Relaxed structures: LiYbO2

In LiYbO2, every Yb atom was replaced by Ni, Y or Lu. Each began in the structure of LiYbO2, and the atoms and the lattice relaxed within its symmetry.

LiYbO2 (I41/amd), relaxed in r2SCAN (VASP):
{"group": "I4_1/amd", "origin": 2, "cell": {"a": 4.342, "c": 10.0}, "sites": [["Li", "4b", 0, 0.25, 0.375], ["O", "8e", 0, 0.25, 0.0992], ["Yb", "4a", 0, 0.25, 0.875]]}

LiYbO2 (I41/amd), relaxed in PBEsol (VASP):
{"group": "I4_1/amd", "origin": 2, "cell": {"a": 4.332, "c": 9.972}, "sites": [["Li", "4b", 0, 0.25, 0.375], ["O", "8e", 0, 0.25, 0.0988], ["Yb", "4a", 0, 0.25, 0.875]]}

LiNiO2 (I41/amd), relaxed in r2SCAN (VASP):
{"group": "I4_1/amd", "origin": 2, "cell": {"a": 3.965, "c": 8.102}, "sites": [["Li", "4b", 0, 0.25, 0.375], ["Ni", "4a", 0, 0.25, 0.875], ["O", "8e", 0, 0.25, 0.106]]}

LiNiO2 (I41/amd), relaxed in PBEsol (VASP):
{"group": "I4_1/amd", "origin": 2, "cell": {"a": 3.953, "c": 8.193}, "sites": [["Li", "4b", 0, 0.25, 0.375], ["Ni", "4a", 0, 0.25, 0.875], ["O", "8e", 0, 0.25, 0.1031]]}

LiYO2 (I41/amd), unstable to distortion according to a learned potential, relaxed in r2SCAN (VASP):
{"group": "I4_1/amd", "origin": 2, "cell": {"a": 4.427, "c": 10.384}, "sites": [["Li", "4b", 0, 0.25, 0.375], ["O", "8e", 0, 0.25, 0.0974], ["Y", "4a", 0, 0.25, 0.875]]}

LiLuO2 (I41/amd), relaxed in r2SCAN (VASP):
{"group": "I4_1/amd", "origin": 2, "cell": {"a": 4.37, "c": 9.953}, "sites": [["Li", "4b", 0, 0.25, 0.375], ["Lu", "4a", 0, 0.25, 0.875], ["O", "8e", 0, 0.25, 0.1013]]}
